Relaxed structures: BAs

One point defect at a time was put into strained BAs: B vacancy; B-on-As antisite; O interstitial. The perfect cell has 32 atoms. Its lattice was held, and the atoms relaxed.

BAs (I-4m2), under -0.8% of biaxial strain in the (001) plane, relaxed in PBE (GPAW):
{"group": "I-4m2", "cell": {"a": 3.381, "c": 4.831}, "sites": [["As", "2a", 0, 0, 0], ["B", "2c", 0, 0.5, 0.25]]}

A neutral B vacancy in BAs (I-4m2), under -0.8% of biaxial strain in the (001) plane, 32-atom cell, spin-polarized, relaxed in PBE (GPAW):
{"group": "I-42m", "cell": {"a": 9.562, "c": 9.662}, "sites": [["As", "8i", 0.122, 0.122, 0.6262], ["As", "8i", 0.1258, 0.1258, 0.1249], ["As", "16j", 0.1242, 0.374, 0.3753], ["B", "2a", 0, 0, 0], ["B", "4c", 0, 0.5, 0], ["B", "8i", 0.2477, 0.2477, 0.5001], ["B", "16j", 0.0002, 0.2497, 0.7506]]}

A neutral B-on-As antisite in BAs (I-4m2), under -0.8% of biaxial strain in the (001) plane, 32-atom cell, spin-polarized, relaxed in PBE (GPAW):
{"group": "I-42m", "cell": {"a": 9.562, "c": 9.662}, "sites": [["As", "2b", 0, 0, 0.5], ["As", "4c", 0, 0.5, 0], ["As", "8i", 0.2459, 0.2459, 0.9995], ["As", "16j", 0.0004, 0.2461, 0.7538], ["B", "2a", 0, 0, 0], ["B", "8i", 0.1097, 0.1097, 0.8899], ["B", "8i", 0.1267, 0.1267, 0.3748], ["B", "16j", 0.1253, 0.3734, 0.6266]]}

A neutral O interstitial in BAs (I-4m2), under -0.8% of biaxial strain in the (001) plane, 32-atom cell, relaxed in PBE (GPAW):
33
Lattice="6.7614 0 4.831 -6.7614 0 4.831 0 -6.7614 -4.831" pbc="T T T"
As 0.027 -6.76 -4.796
B -1.684 -6.752 -3.616
B 1.689 -6.755 -3.608
As 1.594 -5.049 -2.411
B 3.237 -5.075 -1.238
B -0.048 -5.049 -1.202
As -3.394 -6.751 -0.016
As 0.009 -6.737 -0.006
As 3.381 -6.743 -0.012
As -0.008 -3.369 -0.001
B -1.773 -3.32 1.087
B 1.701 -6.737 1.215
B 1.703 -3.365 1.205
B -4.991 -3.294 1.312
As -2.098 -5.061 2.117
As 1.738 -5.052 2.42
As 5.064 -5.056 2.419
As -1.686 -1.702 2.42
As 1.691 -1.668 2.407
As -5.034 -1.631 2.47
O -0.958 -4.491 3.32
B 3.397 -5.047 3.613
B -6.753 -1.666 3.635
B -3.359 -1.669 3.639
B 0.025 -1.682 3.641
B 3.361 -1.642 3.589
B 0.229 -4.973 3.839
As -3.36 -3.376 4.811
As 3.334 -3.308 4.763
As 0.137 -3.267 4.996
B -1.66 -3.367 6.048
B -1.691 -0.033 5.998
As -1.691 -1.676 7.255
